Crystal record: Ta3Hf5Si8 (Pmm2)

This crystal was built from Ta3Ti5Si8 (Pmm2; itself made from TiSi by substitution) by replacing Ti by Hf.

Method
We optimised the atoms and lattice with plane-wave PBE in our DFT code, keeping the symmetry. For comparison we relaxed it with the machine-learned potential PET-OMat-S.

Computing times, on virtual CPUs of a shared Intel Xeon (Granite Rapids) server
Method | k-points | One run
PBE (our DFT code) | 8×4×3 | 5.6 min on 1 CPU
r2SCAN (VASP) | 8×4×3 | not given
PET-OMat-S | n/a | under 1 s on 1 CPU
One run is the wall time to compute the 16-atom cell from scratch, at fixed geometry with those k-points, plus any analysis of its bands, orbitals and charges, which differs between methods.

A machine-learned potential finds that this structure, once disturbed, distorts and gains at least 304 meV per atom. The density of states is a broadened average over interpolated bands, and can be 20% or more from the value at the Fermi level itself.

Structure
The crystal is orthorhombic (Pmm2). Its primitive cell in POSCAR format:
Ta3Hf5Si8
1.0
3.7653 0 0
0 7.4324 0
0 0 9.8239
Si Hf Ta
8 5 3
Direct
0 0.7525 0.2647
0 0.2475 0.2647
0.5 0.2446 0.0502
0.5 0.7554 0.0502
0 0.7507 0.7927
0 0.2493 0.7927
0.5 0.2495 0.4931
0.5 0.7505 0.4931
0 0.5 0.0194
0 0.5 0.5128
0.5 0.5 0.7617
0.5 0 0.7919
0 0 0.5373
0.5 0.5 0.27
0.5 0 0.2793
0 0 0.0321

Properties
Formation energy (eV/atom): PBE gives −0.359, PET-OMat-S gives −0.362
Volume per atom (Å³): PBE gives 17.18, PET-OMat-S gives 17.14
Density of states within 0.4 eV of E_F (states/eV per atom): PBE gives 0.49

It has no band gap in PBE, and the states at the Fermi level are mainly Hf d and Ta d.

Stability
At 0 K, PET-OMat-S finds it unstable, with imaginary vibration at the zone centre (down to 77i cm⁻¹).